Crystal record: VW3Co4Ge4 (Pm)

VW3Co4Ge4 was built from VCoGe (Pnma) by replacing 75% of the V by W in an ordered pattern.

How was it computed?
Our DFT code relaxed the cell in r2SCAN, with our DFT code's soft PAW datasets, plane waves to 500 eV, Gaussian smearing of 0.1 eV. A copy was also relaxed with the hybrid HSE06 (our DFT code) and PBEsol (our DFT code).

Computing times, on virtual CPUs of a shared AMD EPYC server
Method | k-points | One run
r2SCAN (our DFT code) | 6×9×5 | 4.2 min on 1 CPU
r2SCAN (VASP) | 6×9×5 | not given
PBEsol (our DFT code) | 6×9×5 | 2.3 min on 1 CPU
r2SCAN+rVV10 (our DFT code) | 6×9×5 | 2.3 min on 1 CPU
HSE06 (our DFT code) | 6×9×5 | 2.9 min on 8 CPUs
One run is the wall time to compute the 12-atom cell from scratch, at fixed geometry with those k-points, plus any analysis of its bands, orbitals and charges, which differs between methods.

The properties listed below are for a state with no moment on Co. HSE06 tends to make a metal's bands too wide and its moments too large, so a GGA is often nearer to measurement. The density of states is a broadened average over interpolated bands, and can be 20% or more from the value at the Fermi level itself.

Where are the atoms?
data_VW3Co4Ge4
_symmetry_space_group_name_H-M 'Pm'
_symmetry_Int_Tables_number 6
_cell_length_a 6.161
_cell_length_b 3.609
_cell_length_c 7.026
_cell_angle_alpha 90
_cell_angle_beta 90.08
_cell_angle_gamma 90
loop_
_atom_site_label
_atom_site_fract_x
_atom_site_fract_y
_atom_site_fract_z
W1 0.5306 0 0.6594
W2 0.4765 0.5 0.339
V1 0.9736 0.5 0.161
W3 0.0237 0 0.8374
Co1 0.6432 0 0.0596
Co2 0.3518 0.5 0.9411
Co3 0.8488 0.5 0.5608
Co4 0.1517 0 0.4416
Ge1 0.7879 0 0.3627
Ge2 0.2196 0.5 0.6312
Ge3 0.7221 0.5 0.8756
Ge4 0.2705 0 0.1306

What does the calculation predict?
Property | r2SCAN | HSE06 | PBEsol
Formation energy (eV/atom) | −0.003 | 0.102 | −0.163
Volume per atom (Å³) | 13.02 | 12.90 | 12.88
Density of states within 0.4 eV of E_F (states/eV per atom) | 0.66 | 0.35 | 0.77

It has no band gap in r2SCAN, and the states at the Fermi level are mainly Co d and W d. It has none in HSE06 either.

What is known of its stability?
At 0 K, the machine-learned potential MACE-MPA-0 finds no imaginary vibration in a supercell of 48 atoms. Its r2SCAN energy of mixing from VCoGe and WCoGe in the Pnma structure is −8 meV/atom.